Relaxed structures: K2NaZnF6

Films of K2NaZnF6 with (110) faces were cut to different thicknesses. Each has the bulk's composition, and bare surfaces. The in-plane lattice was held at the bulk's, and all atoms relaxed.

K2NaZnF6 (Fm-3m), relaxed in PBEsol (our DFT code):
{"group": "Fm-3m", "cell": {"a": 8.292}, "sites": [["F", "24e", 0, 0, 0.2664], ["K", "8c", 0.25, 0.25, 0.25], ["Na", "4a", 0, 0, 0], ["Zn", "4b", 0, 0, 0.5]]}

K2NaZnF6 (Fm-3m), relaxed in LDA (CP2K):
{"group": "Fm-3m", "cell": {"a": 8.077}, "sites": [["F", "24e", 0, 0, 0.2631], ["K", "8c", 0.25, 0.25, 0.25], ["Na", "4a", 0, 0, 0], ["Zn", "4b", 0, 0, 0.5]]}

The (110) surface of K2NaZnF6 (Fm-3m), 5.9 Å film, relaxed in r2SCAN (our DFT code):
20
Lattice="5.8361 0 0 0 8.2535 0 0 0 18.6709" pbc="T T F"
F 1.454 0 6.785
F 4.382 0 6.785
Na 2.918 4.127 7.767
Zn 2.918 0 7.973
K 0 1.821 8.05
F 2.918 1.995 7.977
F 2.918 6.258 7.977
K 0 6.432 8.05
F 1.301 4.127 9.225
F 4.536 4.127 9.225
F 1.617 0 9.446
F 4.219 0 9.446
K 2.918 2.306 10.621
K 2.918 5.948 10.621
F 0 2.131 10.694
Zn 0 4.127 10.698
F 0 6.122 10.694
Na 0 0 10.904
F 1.464 4.127 11.886
F 4.372 4.127 11.886

The (110) surface of K2NaZnF6 (Fm-3m), 5.9 Å film, relaxed in PBEsol (our DFT code):
20
Lattice="5.8631 0 0 0 8.2916 0 0 0 18.6709" pbc="T T F"
F 1.451 0 6.802
F 4.412 0 6.802
Na 2.932 4.146 7.751
Zn 2.932 0 7.983
F 2.932 1.999 7.979
F 2.932 6.292 7.979
K 0 1.811 8.059
K 0 6.481 8.059
F 1.301 4.146 9.201
F 4.562 4.146 9.201
F 1.63 0 9.47
F 4.233 0 9.47
K 2.932 2.335 10.612
K 2.932 5.956 10.612
F 0 2.147 10.692
Zn 0 4.146 10.688
F 0 6.145 10.692
Na 0 0 10.919
F 1.481 4.146 11.869
F 4.382 4.146 11.869

The (110) surface of K2NaZnF6 (Fm-3m), 5.9 Å film, relaxed in LDA (CP2K):
20
Lattice="5.7112 0 0 0 8.0769 0 0 0 18.6709" pbc="T T F"
F 1.355 0 6.839
F 4.356 0 6.839
Na 2.856 4.038 7.735
Zn 2.856 0 7.987
F 2.856 1.949 7.987
F 2.856 6.128 7.987
K 0 1.785 8.119
K 0 6.292 8.119
F 1.286 4.038 9.183
F 4.425 4.038 9.183
F 1.569 0 9.488
F 4.142 0 9.488
K 2.856 2.254 10.552
K 2.856 5.823 10.552
F 0 2.09 10.684
Zn 0 4.038 10.684
F 0 5.987 10.684
Na 0 0 10.935
F 1.501 4.038 11.832
F 4.211 4.038 11.832

The (110) surface of K2NaZnF6 (Fm-3m), 8.8 Å film, relaxed in r2SCAN (our DFT code):
30
Lattice="5.8361 0 0 0 8.2535 0 0 0 21.6025" pbc="T T F"
F 1.466 0 6.694
F 4.37 0 6.694
Zn 2.918 0 7.881
Na 2.918 4.127 7.927
K 0 1.845 8.04
F 2.918 1.992 7.95
F 2.918 6.262 7.95
K 0 6.409 8.04
F 1.591 0 9.294
F 4.245 0 9.294
F 1.337 4.127 9.375
F 4.499 4.127 9.375
Na 0 0 10.801
K 2.918 2.076 10.801
F 0 2.177 10.801
Zn 0 4.127 10.801
F 0 6.077 10.801
K 2.918 6.177 10.801
F 1.337 4.127 12.227
F 4.499 4.127 12.227
F 1.591 0 12.308
F 4.245 0 12.308
K 0 1.845 13.563
K 0 6.409 13.563
Zn 2.918 0 13.721
F 2.918 1.992 13.652
Na 2.918 4.127 13.675
F 2.918 6.262 13.652
F 1.466 0 14.909
F 4.37 0 14.909

The (110) surface of K2NaZnF6 (Fm-3m), 8.8 Å film, relaxed in PBEsol (our DFT code):
30
Lattice="5.8631 0 0 0 8.2916 0 0 0 21.6025" pbc="T T F"
F 1.461 0 6.688
F 4.402 0 6.688
Zn 2.932 0 7.867
F 2.932 1.996 7.94
Na 2.932 4.146 7.928
F 2.932 6.295 7.94
K 0 1.827 8.034
K 0 6.464 8.034
F 1.599 0 9.293
F 4.264 0 9.293
F 1.338 4.146 9.371
F 4.525 4.146 9.371
Na 0 0 10.801
K 2.932 2.071 10.801
F 0 2.19 10.801
Zn 0 4.146 10.801
F 0 6.102 10.801
K 2.932 6.221 10.801
F 1.338 4.146 12.231
F 4.525 4.146 12.231
F 1.599 0 12.31
F 4.264 0 12.31
K 0 1.827 13.569
K 0 6.464 13.569
Zn 2.932 0 13.735
F 2.932 1.996 13.662
Na 2.932 4.146 13.675
F 2.932 6.295 13.662
F 1.461 0 14.915
F 4.402 0 14.915

The (110) surface of K2NaZnF6 (Fm-3m), 8.8 Å film, relaxed in LDA (CP2K):
30
Lattice="5.7112 0 0 0 8.0769 0 0 0 21.6025" pbc="T T F"
F 1.362 0 6.778
F 4.35 0 6.778
Zn 2.856 0 7.92
Na 2.856 4.038 7.944
F 2.856 1.949 8.005
F 2.856 6.128 8.005
K 0 1.81 8.135
K 0 6.267 8.135
F 1.546 0 9.351
F 4.166 0 9.351
F 1.32 4.038 9.376
F 4.391 4.038 9.376
Na 0 0 10.801
K 2.856 2.02 10.801
F 0 2.114 10.801
Zn 0 4.038 10.801
F 0 5.963 10.801
K 2.856 6.057 10.801
F 1.32 4.038 12.227
F 4.391 4.038 12.227
F 1.546 0 12.252
F 4.166 0 12.252
K 0 1.81 13.467
K 0 6.267 13.467
F 2.856 1.949 13.597
F 2.856 6.128 13.597
Zn 2.856 0 13.682
Na 2.856 4.038 13.659
F 1.362 0 14.825
F 4.35 0 14.825

The (110) surface of K2NaZnF6 (Fm-3m), 11.7 Å film, relaxed in r2SCAN (our DFT code):
40
Lattice="5.8361 0 0 0 8.2535 0 0 0 24.534" pbc="T T F"
F 1.472 0 6.732
F 4.364 0 6.732
Zn 2.918 0 7.93
Na 2.918 4.127 7.877
F 2.918 1.983 7.987
F 2.918 6.271 7.987
K 0 1.834 8.061
K 0 6.419 8.061
F 1.59 0 9.346
F 4.246 0 9.346
F 1.316 4.127 9.289
F 4.52 4.127 9.289
Zn 0 4.127 10.723
K 2.918 2.056 10.826
F 0 2.182 10.759
F 0 6.071 10.759
K 2.918 6.198 10.826
Na 0 0 10.907
F 1.385 4.127 12.078
F 4.451 4.127 12.078
F 1.533 0 12.456
F 4.304 0 12.456
Na 2.918 4.127 13.627
K 0 2.071 13.708
K 0 6.183 13.708
Zn 2.918 0 13.811
F 2.918 1.944 13.775
F 2.918 6.309 13.775
F 1.602 0 15.245
F 4.234 0 15.245
F 1.328 4.127 15.188
F 4.508 4.127 15.188
F 0 2.144 16.547
K 2.918 2.293 16.473
K 2.918 5.961 16.473
F 0 6.11 16.547
Zn 0 4.127 16.604
Na 0 0 16.657
F 1.446 4.127 17.802
F 4.39 4.127 17.802

The (110) surface of K2NaZnF6 (Fm-3m), 11.7 Å film, relaxed in PBEsol (our DFT code):
40
Lattice="5.8631 0 0 0 8.2916 0 0 0 24.534" pbc="T T F"
F 1.468 0 6.727
F 4.396 0 6.727
Zn 2.932 0 7.918
Na 2.932 4.146 7.855
F 2.932 1.986 7.975
F 2.932 6.306 7.975
K 0 1.817 8.054
K 0 6.474 8.054
F 1.599 0 9.349
F 4.264 0 9.349
F 1.314 4.146 9.255
F 4.549 4.146 9.255
F 0 2.195 10.741
Zn 0 4.146 10.698
F 0 6.097 10.741
K 2.932 2.062 10.813
K 2.932 6.229 10.813
Na 0 0 10.919
F 1.396 4.146 12.051
F 4.467 4.146 12.051
F 1.536 0 12.483
F 4.327 0 12.483
Na 2.932 4.146 13.615
K 0 2.083 13.721
K 0 6.208 13.721
Zn 2.932 0 13.836
F 2.932 1.951 13.793
F 2.932 6.341 13.793
F 1.332 4.146 15.185
F 4.531 4.146 15.185
F 1.618 0 15.279
F 4.245 0 15.279
K 2.932 2.328 16.48
K 2.932 5.963 16.48
F 0 2.16 16.559
Zn 0 4.146 16.616
F 0 6.132 16.559
Na 0 0 16.679
F 1.464 4.146 17.807
F 4.399 4.146 17.807

The (110) surface of K2NaZnF6 (Fm-3m), 11.7 Å film, relaxed in LDA (CP2K):
40
Lattice="5.7112 0 0 0 8.0769 0 0 0 24.534" pbc="T T F"
F 1.375 0 6.855
F 4.336 0 6.855
Na 2.856 4.038 7.922
Zn 2.856 0 8.015
F 2.856 1.944 8.089
F 2.856 6.133 8.089
K 0 1.794 8.19
K 0 6.283 8.19
F 1.298 4.038 9.317
F 4.413 4.038 9.317
F 1.543 0 9.448
F 4.168 0 9.448
Zn 0 4.038 10.747
F 0 2.116 10.809
F 0 5.961 10.809
Na 0 0 10.95
K 2.856 2.004 10.864
K 2.856 6.073 10.864
F 1.375 4.038 12.085
F 4.337 4.038 12.085
F 1.481 0 12.449
F 4.23 0 12.449
Na 2.856 4.038 13.584
F 2.856 1.923 13.725
K 0 2.034 13.67
K 0 6.043 13.67
F 2.856 6.154 13.725
Zn 2.856 0 13.787
F 1.313 4.038 15.086
F 4.399 4.038 15.086
F 1.558 0 15.217
F 4.154 0 15.217
K 2.856 2.245 16.344
K 2.856 5.832 16.344
F 0 2.094 16.445
F 0 5.982 16.445
Zn 0 4.038 16.519
Na 0 0 16.612
F 1.481 4.038 17.679
F 4.231 4.038 17.679
